Crystal record: Ti4TaAg3 (P4/mmm)

Ti4TaAg3 was derived from Ti4MoCu3 (P4/mmm) by replacing Mo by Ta, then replacing Cu by Ag.

How was it computed?
Structure relaxed by r2SCAN in a DFT program. Relaxed separately: the hybrid HSE06 and PBEsol.

Computing times, on virtual CPUs of a shared Intel Xeon server
Method | k-points | One run
r2SCAN | 13×13×2 | 2.1 min on 1 CPU
PBEsol | 13×13×2 | 49 s on 1 CPU
r2SCAN+rVV10 | 13×13×2 | 84 s on 1 CPU
HSE06 | 11×11×2 | 85 s on 6 CPUs
One run is the wall time to compute the 8-atom cell from scratch, at fixed geometry with those k-points, plus any analysis of its bands, orbitals and charges, which differs between methods.

HSE06 tends to make a metal's bands too wide and its moments too large, so a GGA is often nearer to measurement. The density of states is a broadened average over interpolated bands, and can be 20% or more from the value at the Fermi level itself.

Where are the atoms?
The crystal is tetragonal (P4/mmm). Its primitive cell in JSON:
{"lattice_angstrom": [[2.858, 0.0, 0.0], [0.0, 2.858, 0.0], [0.0, 0.0, 16.7727]], "species": ["Ti", "Ti", "Ti", "Ti", "Ag", "Ag", "Ag", "Ta"], "fractional": [[0.0, 0.0, 0.1254], [0.0, 0.0, 0.8746], [0.0, 0.0, 0.3762], [0.0, 0.0, 0.6238], [0.5, 0.5, 0.5], [0.5, 0.5, 0.2522], [0.5, 0.5, 0.7478], [0.5, 0.5, 0.0]]}

What is known of its stability?
At 0 K, r2SCAN finds no imaginary vibration at the zone centre. In r2SCAN it is unstable against its elements.

What does the calculation predict?
Property | r2SCAN | HSE06 | PBEsol
Formation energy (eV/atom) | 0.075 | 0.123 | 0.028
Volume per atom (Å³) | 17.13 | 17.29 | 16.61
Bulk modulus (GPa) | n/a | 122 | 132
Density of states at E_F (states/eV per atom) | 1.07 | 0.74 | 1.18
Highest phonon at Γ (cm⁻¹) | 238 | 246 | 232

It has no band gap in r2SCAN, and the states at the Fermi level are mainly Ti d. It has none in HSE06 either. The hybrid HISS in a DFT program has no result, as it relaxes the parent to another structure. The machine-learned potential SevenNet-l3i5 has no result, as it relaxes the parent to another structure.